Relaxed structures: Ba2Sr8Mg

Films of Ba2Sr8Mg with (110) faces were cut to different thicknesses. Each has the bulk's composition, and bare surfaces. Indices refer to the conventional cell of the ordered crystal (C2/m). The in-plane lattice was held at the bulk's, and all atoms relaxed.

Ba2Sr8Mg (C2/m), relaxed in PBEsol:
{"group": "C2/m", "cell": {"a": 19.124, "b": 6.518, "c": 10.062, "beta": 119.76}, "sites": [["Ba", "4i", 0.1262, 0.5, 0.1647], ["Mg", "2a", 0, 0, 0], ["Sr", "4i", 0.0461, 0.5, 0.7189], ["Sr", "4i", 0.085, 0, 0.431], ["Sr", "4i", 0.1734, 0, 0.9078], ["Sr", "4i", 0.2238, 0.5, 0.6313]]}

The (110) surface of Ba2Sr8Mg (C2/m), 6.1 Å film, relaxed in r2SCAN:
11
Lattice="10.1254 0.2135 0 -4.5839 9.4456 0 0 0 18.5079" pbc="T T F"
Sr 4.03 1.028 6.201
Ba 5.231 9.27 6.854
Sr 1.205 7.057 7.791
Sr 7.513 5.449 8.497
Sr 3.493 3.949 9.109
Mg 0.051 2.548 9.254
Sr 6.734 1.36 9.399
Sr -1.87 9.306 10.011
Sr 4.437 7.698 10.717
Ba 0.411 5.485 11.654
Sr 6.197 4.281 12.307

The (110) surface of Ba2Sr8Mg (C2/m), 6.1 Å film, relaxed in PBEsol:
11
Lattice="10.0634 -0.0022 0 -4.7459 8.9171 0 0 0 18.5079" pbc="T T F"
Sr 3.829 0.974 6.255
Ba 4.96 8.35 6.961
Sr 0.965 6.372 7.645
Sr 7.33 4.934 8.536
Sr 3.478 3.749 9.206
Sr 6.584 1.008 9.302
Mg -0.001 2.38 9.254
Sr -2.014 8.74 9.972
Sr 4.351 7.302 10.862
Ba 0.356 5.324 11.547
Sr 6.233 3.783 12.253

The (110) surface of Ba2Sr8Mg (C2/m), 12.1 Å film, relaxed in r2SCAN:
22
Lattice="10.1254 0.2135 0 -4.5839 9.4456 0 0 0 24.5735" pbc="T T F"
Sr 4.135 1.487 6.233
Ba 9.535 1.348 7.35
Sr 1.232 7.101 7.394
Sr 6.085 5.557 7.516
Mg -0.914 4.555 9.204
Sr 2.592 3.719 9.281
Sr 6.149 1.588 9.752
Sr -1.888 8.607 9.955
Sr 3.864 7.688 10.583
Sr 6.637 5.169 11.595
Ba -0.383 1.756 12.032
Ba 0.534 5.887 12.542
Sr 3.64 2.687 12.979
Sr 6.413 0.169 13.991
Sr -2.545 8.482 14.619
Sr 4.128 6.269 14.821
Sr 7.685 4.138 15.292
Mg 1.066 3.089 15.37
Sr 4.192 2.3 17.058
Sr 9.045 0.756 17.179
Ba 0.742 6.508 17.224
Sr 6.142 6.369 18.34

The (110) surface of Ba2Sr8Mg (C2/m), 12.1 Å film, relaxed in PBEsol:
22
Lattice="10.0634 -0.0022 0 -4.7459 8.9171 0 0 0 24.5735" pbc="T T F"
Sr 3.894 1.164 6.339
Ba 9.419 0.878 7.44
Sr 1.047 6.513 7.498
Sr 5.903 5.027 7.615
Sr 2.432 3.292 9.333
Mg -1.075 4.123 9.286
Sr 6.069 1.254 9.777
Sr -2.142 8.028 9.972
Sr 3.685 6.959 10.626
Sr 6.531 4.641 11.668
Ba -0.385 1.559 12.078
Ba 0.383 5.58 12.496
Sr 3.531 2.496 12.906
Sr 6.376 0.177 13.948
Sr -2.606 8.028 14.601
Sr 3.993 5.883 14.797
Sr 7.63 3.844 15.24
Mg 1.073 3.016 15.287
Sr 4.159 2.11 16.958
Sr 9.015 0.623 17.075
Ba 0.643 6.258 17.134
Sr 6.168 5.973 18.234

The (110) surface of Ba2Sr8Mg (C2/m), 18.2 Å film, relaxed in r2SCAN:
33
Lattice="10.1254 0.2135 0 -4.5839 9.4456 0 0 0 30.6391" pbc="T T F"
Sr 5.338 1.964 5.892
Ba -0.112 0.801 6.828
Sr 1.544 7.641 7.439
Sr -2.325 5.252 8.038
Sr 3.433 4.153 8.775
Sr 6.806 1.631 9.663
Mg 0.12 2.837 9.883
Sr -1.738 9.491 9.913
Sr 4.657 7.889 10.592
Ba 0.619 6.184 11.444
Sr 6.957 4.798 12.002
Sr 3.256 3.202 12.607
Ba -0.417 1.734 13.249
Sr 5.901 0.397 13.492
Sr -2.368 7.972 14.133
Sr 3.729 6.654 14.692
Mg 0.101 5.095 15.32
Sr 6.599 3.751 15.948
Sr 2.57 2.219 16.506
Sr 9.011 0.562 17.147
Ba 0.619 8.457 17.39
Sr -3.054 6.988 18.032
Sr 3.37 5.606 18.637
Ba -0.417 4.007 19.195
Sr 5.671 2.516 20.047
Sr 1.94 0.7 20.726
Mg 0.082 7.354 20.756
Sr 3.522 8.774 20.977
Sr 6.895 6.252 21.864
Sr 2.527 4.939 22.601
Sr 8.784 2.763 23.2
Ba 0.314 9.39 23.811
Sr 4.99 8.441 24.747

The (110) surface of Ba2Sr8Mg (C2/m), 18.2 Å film, relaxed in PBEsol:
33
Lattice="10.0634 -0.0022 0 -4.7459 8.9171 0 0 0 30.6391" pbc="T T F"
Sr 5.028 1.33 6.093
Ba 9.787 0.387 6.931
Sr 1.338 6.636 7.576
Sr 7.554 4.709 8.063
Sr 3.457 3.594 8.971
Sr 6.652 1.083 9.726
Mg 0.073 2.355 9.923
Sr -1.929 8.585 9.919
Sr 4.419 7.176 10.721
Ba 0.526 5.574 11.533
Sr 6.777 4.222 11.975
Sr 3.15 2.723 12.674
Ba -0.523 1.576 13.323
Sr 5.874 0.138 13.521
Sr -2.507 7.47 14.112
Sr 3.593 6.112 14.728
Mg -0.001 4.759 15.32
Sr 6.468 3.404 15.911
Sr 2.505 2.048 16.527
Sr 8.933 0.461 17.118
Ba 0.52 7.943 17.316
Sr -3.152 6.795 17.965
Sr 3.284 5.294 18.664
Ba -0.528 3.944 19.106
Sr 5.643 2.34 19.918
Sr 1.927 0.933 20.72
Mg -0.075 7.163 20.716
Sr 3.409 8.433 20.913
Sr 6.605 5.922 21.668
Sr 2.507 4.807 22.576
Sr -1.34 2.882 23.063
Ba 5.02 0.212 23.708
Sr 5.034 8.186 24.547
